Relaxed structures: NbReS4

Hydrostatic pressure was applied to NbReS4. The atoms and the lattice relaxed at each pressure.

NbReS4 (P-6m2), at 0.5 GPa, relaxed in rev-vdW-DF2 (VASP):
{"group": "P-6m2", "cell": {"a": 3.273, "c": 11.727}, "sites": [["Nb", "1f", "2/3", "1/3", 0.5], ["Re", "1c", "1/3", "2/3", 0], ["S", "2h", "1/3", "2/3", 0.3651], ["S", "2i", "2/3", "1/3", 0.1267]]}

NbReS4 (P-6m2), at 1 GPa, relaxed in rev-vdW-DF2 (VASP):
{"group": "P-6m2", "cell": {"a": 3.266, "c": 11.665}, "sites": [["Nb", "1f", "2/3", "1/3", 0.5], ["Re", "1c", "1/3", "2/3", 0], ["S", "2h", "1/3", "2/3", 0.3643], ["S", "2i", "2/3", "1/3", 0.1276]]}

NbReS4 (P-6m2), at 1.5 GPa, relaxed in rev-vdW-DF2 (VASP):
{"group": "P-6m2", "cell": {"a": 3.259, "c": 11.61}, "sites": [["Nb", "1f", "2/3", "1/3", 0.5], ["Re", "1c", "1/3", "2/3", 0], ["S", "2h", "1/3", "2/3", 0.3635], ["S", "2i", "2/3", "1/3", 0.1285]]}
